Relaxed structures: VNbO4

In VNbO4 at 4 GPa, every V atom was replaced by Ti or Mn. Each began in the structure of VNbO4, and the atoms and the lattice relaxed at 4 GPa within its symmetry.

TiNbO4 (Cmmm), at 4 GPa, relaxed in PBEsol (VASP):
{"group": "Cmmm", "cell": {"a": 6.584, "b": 6.716, "c": 2.941}, "sites": [["Nb", "2c", 0, 0.5, 0.5], ["O", "4h", 0.1971, 0, 0.5], ["O", "4i", 0, 0.2933, 0], ["Ti", "2a", 0, 0, 0]]}

MnNbO4 (Cmmm), at 4 GPa, spin-polarized, relaxed in PBEsol (VASP):
{"group": "Cmmm", "cell": {"a": 6.431, "b": 6.512, "c": 3.001}, "sites": [["Mn", "2a", 0, 0, 0], ["Nb", "2c", 0, 0.5, 0.5], ["O", "4h", 0.1948, 0, 0.5], ["O", "4i", 0, 0.2976, 0]]}
